CsTmCrO4 (Imm2)

The starting structure is that of CsAlTiO4 (Imm2), with Al replaced by Tm, and Ti replaced by Cr.

VASP relaxed the atoms and the lattice in PBE+U, with PBE PAW potentials (O, Cr_pv, Cs_sv, Tm_3), a 520 eV cutoff, Gaussian smearing of 0.05 eV, U = 3.7 eV on Cr d and 4×4×4 k-points along the computed cell's own vectors. r2SCAN was run once at that geometry, with no U, from the same starting spins. Its potential for Cr has the 3p shell in the core. The spins are collinear and spin–orbit coupling is left out, so no moment has an orbital part. An atom's moment is the part within a sphere round it, so the atoms' moments needn't add up to the cell's. In a test, such moments on V to Ni lay typically 0.2 to 0.4 μB from measured ordered moments. In a test, a search of spin orders like the one below ended with antiparallel spins for three in four known antiferromagnets, and with parallel ones for seven in eight ferromagnets.

Computing times, on virtual CPUs of a shared server
Method | k-points | Work | Runs | Total CPU time
PBE+U (VASP) | 4×4×4 | 1 cell of 14 atoms, relaxed | 6 | 3.7 h
r2SCAN (VASP) | 4×4×4 | 1 cell of 14 atoms, fixed geometry | 1 | 45 min
A total includes any relaxation, mostly from another method's geometry, and further runs for band edges, spin states, other properties or references, whose cells and meshes can differ.

A machine-learned potential finds that the relaxed structure, once disturbed, distorts and gains about 13 meV per atom or more. The 4f electrons of Tm are frozen in the core, as in Tm³⁺, so no computed moment includes theirs. By Hund's rules the free ion has 7 μB, from spin and orbit together, and a crystal's field can lower that. The PBE+U formation energy is against the pure elements, each relaxed by the same method but with no U on Cr. It includes the fitted corrections of Wang et al. (2021) that the Materials Project uses: −0.687 eV for each O and −1.999 eV for each Cr. In a test on known compounds, such values lay typically 0.05 eV per atom from measured enthalpies, and over 0.18 in one case of ten. It doesn't show whether the crystal is stable against other compounds.

The crystal is orthorhombic, Imm2 (No. 44), with a = 6.220 Å, b = 9.623 Å, c = 10.492 Å. These and the sites are of the conventional cell, and the computed one has 14 atoms.

Element | Site | Position | Spin moment in PBE+U, without the 4f electrons of Tm (μB) | Spin moment in r2SCAN, without the 4f electrons of Tm (μB)
O | 8e | 0.2677, 0.2351, 0.2272 | −0.01 | 0.01
O | 4d | 0, 0.1686, 0.4990 | −0.01 | 0.01
O | 2b | 0, 1/2, 0.3988 | −0.01 | −0.01
O | 2a | 0, 0, 0.7369 | −0.03 | −0.01
Cr | 4d | 0, 0.1759, 0.6679 | 1.98 | 1.87
Cs | 2b | 1/2, 0, 0.3945 | 0.00 | 0.00
Cs | 2a | 0, 0, 0.0501 | 0.00 | 0.00
Tm | 4d | 0, 0.2977, 0.3385 | 0.02 | 0.03

Net spin moment of the 14-atom cell, without the 4f electrons of Tm: PBE+U gives 4.00 μB, r2SCAN gives 3.99 μB
Formation energy: PBE+U gives −2.642 eV/atom
Volume: PBE+U gives 22.43 Å³ per atom

In PBE+U the state given has parallel spins, and a gap at the computed k-points. Its spins started with sizes of 4 μB on Cr. The crystal was first relaxed from a start with parallel spins, and two other patterns of signs were then tried at that geometry. The first state is the one given. The nearest other had antiparallel spins that cancel, and lay within 1 meV per atom of Cr of it, above or below. So small a difference leaves the true order open. The relaxation kept the symmetry of the atoms and their starting spins. Any distortions of under 0.02 Å were then averaged out.